Relaxed structures: Cd3ZnS3Se

In Cd3ZnS3Se, one Zn atom in 4 was replaced by Al, Mn or In. All runs used one cell of 32 atoms, in which the atoms and the lattice relaxed.

Al substituting for Zn in Cd3ZnS3Se (Amm2), 1 in 4, relaxed in r2SCAN:
{"group": "Imm2", "cell": {"a": 8.256, "b": 16.468, "c": 11.723}, "sites": [["Al", "2a", 0, 0, 0.5003], ["Cd", "2a", 0, 0, 0.9906], ["Cd", "2b", 0, 0.5, 0.995], ["Cd", "4d", 0, 0.2473, 0.9912], ["Cd", "8e", 0.24, 0.3729, 0.7534], ["Cd", "8e", 0.2418, 0.1231, 0.7533], ["S", "4c", 0.2281, 0, 0.3856], ["S", "4c", 0.2343, 0.5, 0.383], ["S", "4d", 0, 0.1199, 0.6072], ["S", "4d", 0, 0.3749, 0.6138], ["S", "8e", 0.2361, 0.2515, 0.3811], ["Se", "4d", 0, 0.1237, 0.128], ["Se", "4d", 0, 0.3734, 0.1247], ["Zn", "2b", 0, 0.5, 0.5026], ["Zn", "4d", 0, 0.2532, 0.4965]]}

Al substituting for Zn in Cd3ZnS3Se (Amm2), 1 in 4, relaxed in PBEsol:
{"group": "Imm2", "cell": {"a": 8.185, "b": 16.347, "c": 11.619}, "sites": [["Al", "2a", 0, 0, 0.5005], ["Cd", "2a", 0, 0, 0.9903], ["Cd", "2b", 0, 0.5, 0.9955], ["Cd", "4d", 0, 0.2472, 0.9909], ["Cd", "8e", 0.2396, 0.3728, 0.7534], ["Cd", "8e", 0.2415, 0.1232, 0.7535], ["S", "4c", 0.2303, 0, 0.3844], ["S", "4c", 0.2346, 0.5, 0.3826], ["S", "4d", 0, 0.1213, 0.6081], ["S", "4d", 0, 0.375, 0.6139], ["S", "8e", 0.2364, 0.2515, 0.3809], ["Se", "4d", 0, 0.1236, 0.1279], ["Se", "4d", 0, 0.3732, 0.1248], ["Zn", "2b", 0, 0.5, 0.5029], ["Zn", "4d", 0, 0.2529, 0.4973]]}

Mn substituting for Zn in Cd3ZnS3Se (Amm2), 1 in 4, spin-polarized, relaxed in r2SCAN:
{"group": "Imm2", "cell": {"a": 8.257, "b": 16.453, "c": 11.679}, "sites": [["Cd", "2a", 0, 0, 0.9911], ["Cd", "2b", 0, 0.5, 0.9905], ["Cd", "4d", 0, 0.2506, 0.9914], ["Cd", "8e", 0.2397, 0.3746, 0.7512], ["Cd", "8e", 0.2422, 0.1261, 0.7548], ["Mn", "2a", 0, 0, 0.5028], ["S", "4c", 0.2355, 0.5, 0.3813], ["S", "4c", 0.239, 0, 0.3784], ["S", "4d", 0, 0.1287, 0.6165], ["S", "4d", 0, 0.3754, 0.6109], ["S", "8e", 0.2348, 0.2489, 0.3824], ["Se", "4d", 0, 0.1252, 0.1254], ["Se", "4d", 0, 0.3755, 0.1264], ["Zn", "2b", 0, 0.5, 0.4992], ["Zn", "4d", 0, 0.2506, 0.5011]]}

Mn substituting for Zn in Cd3ZnS3Se (Amm2), 1 in 4, spin-polarized, relaxed in PBEsol:
{"group": "Imm2", "cell": {"a": 8.181, "b": 16.307, "c": 11.568}, "sites": [["Cd", "2a", 0, 0, 0.9907], ["Cd", "2b", 0, 0.5, 0.9899], ["Cd", "4d", 0, 0.2503, 0.9912], ["Cd", "8e", 0.2396, 0.3749, 0.7521], ["Cd", "8e", 0.2412, 0.1258, 0.7541], ["Mn", "2a", 0, 0, 0.5034], ["S", "4c", 0.2357, 0.5, 0.3809], ["S", "4c", 0.2364, 0, 0.38], ["S", "4d", 0, 0.1274, 0.6148], ["S", "4d", 0, 0.3755, 0.6117], ["S", "8e", 0.2352, 0.2493, 0.3819], ["Se", "4d", 0, 0.125, 0.1259], ["Se", "4d", 0, 0.3754, 0.1261], ["Zn", "2b", 0, 0.5, 0.4997], ["Zn", "4d", 0, 0.2507, 0.5012]]}

In substituting for Zn in Cd3ZnS3Se (Amm2), 1 in 4, relaxed in r2SCAN:
{"group": "Imm2", "cell": {"a": 8.286, "b": 16.6, "c": 11.75}, "sites": [["Cd", "2a", 0, 0, 0.9914], ["Cd", "2b", 0, 0.5, 0.9938], ["Cd", "4d", 0, 0.2511, 0.9917], ["Cd", "8e", 0.2376, 0.3725, 0.7473], ["Cd", "8e", 0.2456, 0.1273, 0.759], ["In", "2a", 0, 0, 0.505], ["S", "4c", 0.236, 0.5, 0.381], ["S", "4c", 0.25, 0.5, 0.8706], ["S", "4d", 0, 0.137, 0.6246], ["S", "4d", 0, 0.3762, 0.607], ["S", "8e", 0.2346, 0.2473, 0.3832], ["Se", "4d", 0, 0.1255, 0.124], ["Se", "4d", 0, 0.3753, 0.1272], ["Zn", "2b", 0, 0.5, 0.4979], ["Zn", "4d", 0, 0.2528, 0.5006]]}

In substituting for Zn in Cd3ZnS3Se (Amm2), 1 in 4, relaxed in PBEsol:
{"group": "Imm2", "cell": {"a": 8.218, "b": 16.459, "c": 11.654}, "sites": [["Cd", "2a", 0, 0, 0.9912], ["Cd", "2b", 0, 0.5, 0.9942], ["Cd", "4d", 0, 0.2508, 0.9916], ["Cd", "8e", 0.2373, 0.3723, 0.7477], ["Cd", "8e", 0.2451, 0.1269, 0.7589], ["In", "2a", 0, 0, 0.5045], ["S", "4c", 0.2361, 0.5, 0.3811], ["S", "4c", 0.2496, 0.5, 0.8705], ["S", "4d", 0, 0.1361, 0.6241], ["S", "4d", 0, 0.376, 0.6075], ["S", "8e", 0.2351, 0.2475, 0.3829], ["Se", "4d", 0, 0.1253, 0.1244], ["Se", "4d", 0, 0.3751, 0.1273], ["Zn", "2b", 0, 0.5, 0.4986], ["Zn", "4d", 0, 0.2528, 0.5003]]}
